Relaxed structures: Ag3Pd2Sn

Hydrostatic pressure was applied to Ag3Pd2Sn. The atoms and the lattice relaxed at each pressure.

Ag3Pd2Sn (C2), at 2.5 GPa, relaxed in r2SCAN:
{"group": "C2", "cell": {"a": 8.663, "b": 5.076, "c": 5.539, "beta": 124.44}, "sites": [["Ag", "2a", 0, 0.3261, 0], ["Ag", "4c", 0.1649, 0.0037, 0.4981], ["Pd", "4c", 0.1702, 0.827, 0.005], ["Sn", "2b", 0, 0.5125, 0.5]]}

Ag3Pd2Sn (C2), at 2.5 GPa, relaxed in PBEsol:
{"group": "C2", "cell": {"a": 8.577, "b": 5.016, "c": 5.478, "beta": 124.04}, "sites": [["Ag", "2a", 0, 0.3265, 0], ["Ag", "4c", 0.1652, 0.003, 0.4988], ["Pd", "4c", 0.1692, 0.8283, 0.0043], ["Sn", "2b", 0, 0.5109, 0.5]]}

Ag3Pd2Sn (C2), at 2.5 GPa, relaxed in HSE06:
{"group": "C2", "cell": {"a": 8.677, "b": 5.089, "c": 5.571, "beta": 124.7}, "sites": [["Ag", "2a", 0, 0.3259, 0], ["Ag", "4c", 0.1649, 0.0044, 0.4978], ["Pd", "4c", 0.1715, 0.8252, 0.0057], ["Sn", "2b", 0, 0.5149, 0.5]]}

Ag3Pd2Sn (C2), at 5 GPa, relaxed in r2SCAN:
{"group": "C2", "cell": {"a": 8.607, "b": 5.04, "c": 5.506, "beta": 124.27}, "sites": [["Ag", "2a", 0, 0.3263, 0], ["Ag", "4c", 0.165, 0.0038, 0.4983], ["Pd", "4c", 0.1698, 0.8272, 0.0045], ["Sn", "2b", 0, 0.5119, 0.5]]}

Ag3Pd2Sn (C2), at 5 GPa, relaxed in PBEsol:
{"group": "C2", "cell": {"a": 8.527, "b": 4.984, "c": 5.449, "beta": 123.92}, "sites": [["Ag", "2a", 0, 0.3267, 0], ["Ag", "4c", 0.1653, 0.0031, 0.4989], ["Pd", "4c", 0.1689, 0.8284, 0.0039], ["Sn", "2b", 0, 0.5104, 0.5]]}

Ag3Pd2Sn (C2), at 5 GPa, relaxed in HSE06:
{"group": "C2", "cell": {"a": 8.62, "b": 5.048, "c": 5.535, "beta": 124.52}, "sites": [["Ag", "2a", 0, 0.3261, 0], ["Ag", "4c", 0.1651, 0.0043, 0.4982], ["Pd", "4c", 0.1709, 0.8257, 0.0051], ["Sn", "2b", 0, 0.5139, 0.5]]}

Ag3Pd2Sn (C2), at 7.5 GPa, relaxed in r2SCAN:
{"group": "C2", "cell": {"a": 8.556, "b": 5.008, "c": 5.475, "beta": 124.13}, "sites": [["Ag", "2a", 0, 0.3264, 0], ["Ag", "4c", 0.1652, 0.0038, 0.4984], ["Pd", "4c", 0.1695, 0.8273, 0.0041], ["Sn", "2b", 0, 0.5113, 0.5]]}

Ag3Pd2Sn (C2), at 7.5 GPa, relaxed in PBEsol:
{"group": "C2", "cell": {"a": 8.482, "b": 4.955, "c": 5.421, "beta": 123.81}, "sites": [["Ag", "2a", 0, 0.3269, 0], ["Ag", "4c", 0.1654, 0.0031, 0.4989], ["Pd", "4c", 0.1687, 0.8285, 0.0036], ["Sn", "2b", 0, 0.51, 0.5]]}

Ag3Pd2Sn (C2), at 7.5 GPa, relaxed in HSE06:
{"group": "C2", "cell": {"a": 8.568, "b": 5.013, "c": 5.502, "beta": 124.37}, "sites": [["Ag", "2a", 0, 0.3263, 0], ["Ag", "4c", 0.1653, 0.0042, 0.4984], ["Pd", "4c", 0.1704, 0.8261, 0.0046], ["Sn", "2b", 0, 0.5132, 0.5]]}

Ag3Pd2Sn (C2), at 10 GPa, relaxed in r2SCAN:
{"group": "C2", "cell": {"a": 8.509, "b": 4.978, "c": 5.447, "beta": 124.01}, "sites": [["Ag", "2a", 0, 0.3266, 0], ["Ag", "4c", 0.1653, 0.0038, 0.4985], ["Pd", "4c", 0.1692, 0.8275, 0.0037], ["Sn", "2b", 0, 0.5109, 0.5]]}

Ag3Pd2Sn (C2), at 10 GPa, relaxed in PBEsol:
{"group": "C2", "cell": {"a": 8.44, "b": 4.929, "c": 5.396, "beta": 123.71}, "sites": [["Ag", "2a", 0, 0.327, 0], ["Ag", "4c", 0.1655, 0.0031, 0.499], ["Pd", "4c", 0.1686, 0.8286, 0.0034], ["Sn", "2b", 0, 0.5096, 0.5]]}

Ag3Pd2Sn (C2), at 10 GPa, relaxed in HSE06:
{"group": "C2", "cell": {"a": 8.522, "b": 4.983, "c": 5.472, "beta": 124.24}, "sites": [["Ag", "2a", 0, 0.3264, 0], ["Ag", "4c", 0.1654, 0.0041, 0.4986], ["Pd", "4c", 0.1701, 0.8264, 0.0042], ["Sn", "2b", 0, 0.5125, 0.5]]}
